Relaxed structures: TiCl2

In TiCl2, every Ti atom was replaced by Zr or Hf. Each began in the structure of TiCl2, and the atoms and the lattice relaxed within its symmetry.

TiCl2 (Fmm2), relaxed in optB88-vdW (VASP):
{"group": "Fmm2", "cell": {"a": 3.272, "b": 12.59, "c": 5.646}, "sites": [["Cl", "8c", 0, 0.1262, 0.3335], ["Ti", "4a", 0, 0, 0.9998]]}

TiCl2 (Fmm2), relaxed in vdW-DF2 (SIESTA):
{"group": "Fmm2", "cell": {"a": 3.394, "b": 12.96, "c": 5.86}, "sites": [["Cl", "8c", 0, 0.1252, 0.6665], ["Ti", "4a", 0, 0, 0.0002]]}

ZrCl2 (Fmm2), relaxed in HSE06+D3 (VASP):
{"group": "Fmm2", "cell": {"a": 3.375, "b": 13.305, "c": 5.834}, "sites": [["Cl", "8c", 0, 0.1278, 0.3334], ["Zr", "4a", 0, 0, 0.9999]]}

ZrCl2 (Fmm2), relaxed in r2SCAN+D3(BJ) (our DFT code):
{"group": "Fmm2", "cell": {"a": 3.393, "b": 13.089, "c": 5.859}, "sites": [["Cl", "8c", 0, 0.1307, 0.3335], ["Zr", "4a", 0, 0, 0.9998]]}

ZrCl2 (Fmm2), relaxed in optB88-vdW (VASP):
{"group": "Fmm2", "cell": {"a": 3.405, "b": 13.058, "c": 5.874}, "sites": [["Cl", "8c", 0, 0.1321, 0.3335], ["Zr", "4a", 0, 0, 0.9998]]}

ZrCl2 (Fmm2), relaxed in r2SCAN+rVV10 (VASP):
{"group": "Fmm2", "cell": {"a": 3.392, "b": 13.063, "c": 5.855}, "sites": [["Cl", "8c", 0, 0.1313, 0.6665], ["Zr", "4a", 0, 0, 0.0002]]}

ZrCl2 (Fmm2), relaxed in vdW-DF2 (SIESTA):
{"group": "Fmm2", "cell": {"a": 3.514, "b": 13.41, "c": 6.066}, "sites": [["Cl", "8c", 0, 0.1312, 0.3335], ["Zr", "4a", 0, 0, 0.9998]]}

HfCl2 (Fmm2), relaxed in HSE06+D3 (VASP):
{"group": "Fmm2", "cell": {"a": 3.308, "b": 13.35, "c": 5.719}, "sites": [["Cl", "8c", 0, 0.1277, 0.6666], ["Hf", "4a", 0, 0, 0]]}

HfCl2 (Fmm2), relaxed in rVV10 (our DFT code):
{"group": "Fmm2", "cell": {"a": 3.363, "b": 13.189, "c": 5.806}, "sites": [["Cl", "8c", 0, 0.1332, 0.3335], ["Hf", "4a", 0, 0, 0.9998]]}

HfCl2 (Fmm2), relaxed in r2SCAN+D3(BJ) (our DFT code):
{"group": "Fmm2", "cell": {"a": 3.326, "b": 13.183, "c": 5.747}, "sites": [["Cl", "8c", 0, 0.1304, 0.6665], ["Hf", "4a", 0, 0, 0.0001]]}

HfCl2 (Fmm2), relaxed in optB88-vdW (VASP):
{"group": "Fmm2", "cell": {"a": 3.334, "b": 13.149, "c": 5.755}, "sites": [["Cl", "8c", 0, 0.1321, 0.6665], ["Hf", "4a", 0, 0, 0.0002]]}

HfCl2 (Fmm2), relaxed in r2SCAN+rVV10 (VASP):
{"group": "Fmm2", "cell": {"a": 3.318, "b": 13.107, "c": 5.731}, "sites": [["Cl", "8c", 0, 0.131, 0.3335], ["Hf", "4a", 0, 0, 0.9998]]}

HfCl2 (Fmm2), relaxed in vdW-DF2 (SIESTA):
{"group": "Fmm2", "cell": {"a": 3.428, "b": 13.531, "c": 5.922}, "sites": [["Cl", "8c", 0, 0.1311, 0.6665], ["Hf", "4a", 0, 0, 0.0001]]}

HfCl2 (Fmm2), held on the lattice of TiCl2, relaxed in HSE06+D3 (VASP):
{"group": "Fmm2", "cell": {"a": 3.222, "b": 12.817, "c": 5.568}, "sites": [["Cl", "8c", 0, 0.1346, 0.6665], ["Hf", "4a", 0, 0, 0.0001]]}

HfCl2 (Fmm2), held on the lattice of TiCl2, relaxed in rVV10 (our DFT code):
{"group": "Fmm2", "cell": {"a": 3.297, "b": 12.619, "c": 5.692}, "sites": [["Cl", "8c", 0, 0.1393, 0.3335], ["Hf", "4a", 0, 0, 0.9997]]}

HfCl2 (Fmm2), held on the lattice of TiCl2, relaxed in r2SCAN+D3(BJ) (our DFT code):
{"group": "Fmm2", "cell": {"a": 3.251, "b": 12.619, "c": 5.613}, "sites": [["Cl", "8c", 0, 0.1371, 0.6665], ["Hf", "4a", 0, 0, 0.0002]]}

HfCl2 (Fmm2), held on the lattice of TiCl2, relaxed in optB88-vdW (VASP):
{"group": "Fmm2", "cell": {"a": 3.272, "b": 12.59, "c": 5.646}, "sites": [["Cl", "8c", 0, 0.1382, 0.6665], ["Hf", "4a", 0, 0, 0.0003]]}

HfCl2 (Fmm2), held on the lattice of TiCl2, relaxed in r2SCAN+rVV10 (VASP):
{"group": "Fmm2", "cell": {"a": 3.253, "b": 12.633, "c": 5.618}, "sites": [["Cl", "8c", 0, 0.1366, 0.3335], ["Hf", "4a", 0, 0, 0.9998]]}

HfCl2 (Fmm2), held on the lattice of TiCl2, relaxed in vdW-DF2 (SIESTA):
{"group": "Fmm2", "cell": {"a": 3.394, "b": 12.96, "c": 5.86}, "sites": [["Cl", "8c", 0, 0.1363, 0.6665], ["Hf", "4a", 0, 0, 0.0002]]}
